Relaxed structures: CO2

Hydrostatic pressure was applied to CO2. The atoms and the lattice relaxed at each pressure.

CO2 (R-3c), relaxed in r2SCAN+D3(BJ) (our DFT code):
{"group": "R-3c", "cell": {"a": 9.784, "c": 12.091}, "sites": [["C", "6b", 0, 0, 0], ["C", "18e", 0, 0.2533, 0.75], ["O", "12c", 0, 0, 0.0959], ["O", "36f", 0.0171, 0.4763, 0.3789]]}

CO2 (R-3c), at 0.5 GPa, relaxed in HSE06+D3 (VASP):
{"group": "R-3c", "cell": {"a": 9.882, "c": 12.184}, "sites": [["C", "6b", 0, 0, 0], ["C", "18e", 0, 0.2521, 0.75], ["O", "12c", 0, 0, 0.0953], ["O", "36f", 0.0191, 0.4769, 0.3786]]}

CO2 (R-3c), at 0.5 GPa, relaxed in rVV10 (our DFT code):
{"group": "R-3c", "cell": {"a": 9.653, "c": 11.933}, "sites": [["C", "6b", 0, 0, 0], ["C", "18e", 0, 0.2521, 0.75], ["O", "12c", 0, 0, 0.0982], ["O", "36f", 0.017, 0.479, 0.3778]]}

CO2 (R-3c), at 0.5 GPa, relaxed in r2SCAN+D3(BJ) (our DFT code):
{"group": "R-3c", "cell": {"a": 9.635, "c": 11.913}, "sites": [["C", "6b", 0, 0, 0], ["C", "18e", 0, 0.2527, 0.75], ["O", "12c", 0, 0, 0.0973], ["O", "36f", 0.0168, 0.4779, 0.3783]]}

CO2 (R-3c), at 0.5 GPa, relaxed in r2SCAN+rVV10 (our DFT code):
{"group": "R-3c", "cell": {"a": 9.546, "c": 11.802}, "sites": [["C", "6b", 0, 0, 0], ["C", "18e", 0, 0.2525, 0.75], ["O", "12c", 0, 0, 0.0983], ["O", "36f", 0.0165, 0.4788, 0.3779]]}

CO2 (R-3c), at 1 GPa, relaxed in HSE06+D3 (VASP):
{"group": "R-3c", "cell": {"a": 9.737, "c": 12.026}, "sites": [["C", "6b", 0, 0, 0], ["C", "18e", 0, 0.2516, 0.75], ["O", "12c", 0, 0, 0.0966], ["O", "36f", 0.0187, 0.4783, 0.3781]]}

CO2 (R-3c), at 1 GPa, relaxed in rVV10 (our DFT code):
{"group": "R-3c", "cell": {"a": 9.547, "c": 11.793}, "sites": [["C", "6b", 0, 0, 0], ["C", "18e", 0, 0.2517, 0.75], ["O", "12c", 0, 0, 0.0993], ["O", "36f", 0.0167, 0.4801, 0.3773]]}

CO2 (R-3c), at 1 GPa, relaxed in r2SCAN+D3(BJ) (our DFT code):
{"group": "R-3c", "cell": {"a": 9.523, "c": 11.775}, "sites": [["C", "6b", 0, 0, 0], ["C", "18e", 0, 0.2522, 0.75], ["O", "12c", 0, 0, 0.0985], ["O", "36f", 0.0166, 0.4791, 0.3778]]}

CO2 (R-3c), at 1 GPa, relaxed in r2SCAN+rVV10 (our DFT code):
{"group": "R-3c", "cell": {"a": 9.45, "c": 11.68}, "sites": [["C", "6b", 0, 0, 0], ["C", "18e", 0, 0.2521, 0.75], ["O", "12c", 0, 0, 0.0993], ["O", "36f", 0.0163, 0.4798, 0.3775]]}

CO2 (R-3c), at 2 GPa, relaxed in HSE06+D3 (VASP):
{"group": "R-3c", "cell": {"a": 9.537, "c": 11.773}, "sites": [["C", "6b", 0, 0, 0], ["C", "18e", 0, 0.2512, 0.75], ["O", "12c", 0, 0, 0.0986], ["O", "36f", 0.0178, 0.4801, 0.3774]]}

CO2 (R-3c), at 2 GPa, relaxed in rVV10 (our DFT code):
{"group": "R-3c", "cell": {"a": 9.391, "c": 11.588}, "sites": [["C", "6b", 0, 0, 0], ["C", "18e", 0, 0.2513, 0.75], ["O", "12c", 0, 0, 0.101], ["O", "36f", 0.016, 0.4815, 0.3766]]}

CO2 (R-3c), at 2 GPa, relaxed in r2SCAN+D3(BJ) (our DFT code):
{"group": "R-3c", "cell": {"a": 9.359, "c": 11.563}, "sites": [["C", "6b", 0, 0, 0], ["C", "18e", 0, 0.2517, 0.75], ["O", "12c", 0, 0, 0.1002], ["O", "36f", 0.0161, 0.4808, 0.3771]]}

CO2 (R-3c), at 2 GPa, relaxed in r2SCAN+rVV10 (our DFT code):
{"group": "R-3c", "cell": {"a": 9.301, "c": 11.488}, "sites": [["C", "6b", 0, 0, 0], ["C", "18e", 0, 0.2516, 0.75], ["O", "12c", 0, 0, 0.1009], ["O", "36f", 0.0157, 0.4814, 0.3769]]}
